Relaxed structures: MnAl2

In MnAl2, a fraction x of the Al atoms was replaced by In. Every composition used one cell of 6 atoms with 4 of these sites, and the atoms and the lattice relaxed.

MnAl2 (P4/mmm), spin-polarized, relaxed in r2SCAN-L (VASP):
{"group": "P4/mmm", "cell": {"a": 4.245, "c": 2.645}, "sites": [["Al", "2e", 0, 0.5, 0.5], ["Mn", "1a", 0, 0, 0]]}

MnAl2 (P4/mmm), spin-polarized, relaxed in HSE06 (our DFT code) (doubtful):
{"group": "P4/mmm", "cell": {"a": 4.391, "c": 2.774}, "sites": [["Al", "2e", 0, 0.5, 0.5], ["Mn", "1a", 0, 0, 0]]}

MnAl2 (P4/mmm), spin-polarized, relaxed in HSE03 (our DFT code) (doubtful):
{"group": "P4/mmm", "cell": {"a": 4.399, "c": 2.772}, "sites": [["Al", "2e", 0, 0.5, 0.5], ["Mn", "1a", 0, 0, 0]]}

Mn2Al3In (Fmmm), spin-polarized, relaxed in PBEsol (our DFT code):
{"group": "Fmmm", "cell": {"a": 5.388, "b": 8.424, "c": 8.808}, "sites": [["Al", "4a", 0, 0, 0], ["Al", "8c", 0, 0.25, 0.25], ["In", "4b", 0, 0, 0.5], ["Mn", "8d", 0.25, 0, 0.25]]}

Mn2Al3In (Fmmm), spin-polarized, relaxed in HSE06 (our DFT code) (doubtful):
{"group": "Fmmm", "cell": {"a": 5.664, "b": 8.896, "c": 9.258}, "sites": [["Al", "4a", 0, 0, 0], ["Al", "8c", 0, 0.25, 0.25], ["In", "4b", 0, 0, 0.5], ["Mn", "8d", 0.25, 0, 0.25]]}

MnAlIn (Imma), spin-polarized, not the ground state, relaxed in PBEsol (our DFT code):
{"group": "Imma", "cell": {"a": 5.491, "b": 6.275, "c": 6.233}, "sites": [["Al", "4a", 0, 0, 0], ["In", "4b", 0, 0, 0.5], ["Mn", "4d", 0.25, 0.25, 0.75]]}

MnAlIn (Imma), spin-polarized, not the ground state, relaxed in HSE06 (our DFT code):
{"group": "Imma", "cell": {"a": 5.783, "b": 6.624, "c": 6.6}, "sites": [["Al", "4a", 0, 0, 0], ["In", "4b", 0, 0, 0.5], ["Mn", "4d", 0.25, 0.25, 0.75]]}

MnAlIn (Imma), spin-polarized, not the ground state, relaxed in HSE03 (our DFT code):
{"group": "Imma", "cell": {"a": 5.798, "b": 6.626, "c": 6.6}, "sites": [["Al", "4a", 0, 0, 0], ["In", "4b", 0, 0, 0.5], ["Mn", "4d", 0.25, 0.25, 0.75]]}

Mn2AlIn3 (Fmmm), spin-polarized, unstable to distortion according to a learned potential, relaxed in PBEsol (our DFT code):
{"group": "Fmmm", "cell": {"a": 5.627, "b": 8.888, "c": 9.215}, "sites": [["Al", "4b", 0, 0, 0.5], ["In", "4a", 0, 0, 0], ["In", "8c", 0, 0.25, 0.25], ["Mn", "8e", 0.25, 0.25, 0]]}

Mn2AlIn3 (Fmmm), spin-polarized, unstable to distortion according to a learned potential, relaxed in HSE06 (our DFT code):
{"group": "Fmmm", "cell": {"a": 6.033, "b": 9.305, "c": 9.665}, "sites": [["Al", "4b", 0, 0, 0.5], ["In", "4a", 0, 0, 0], ["In", "8c", 0, 0.25, 0.25], ["Mn", "8e", 0.25, 0.25, 0]]}

MnIn2 (P4/mmm), spin-polarized, relaxed in HSE06 (our DFT code):
{"group": "P4/mmm", "cell": {"a": 4.831, "c": 3.103}, "sites": [["In", "2e", 0, 0.5, 0.5], ["Mn", "1a", 0, 0, 0]]}

MnIn2 (P4/mmm), spin-polarized, relaxed in HSE03 (our DFT code):
{"group": "P4/mmm", "cell": {"a": 4.837, "c": 3.109}, "sites": [["In", "2e", 0, 0.5, 0.5], ["Mn", "1a", 0, 0, 0]]}
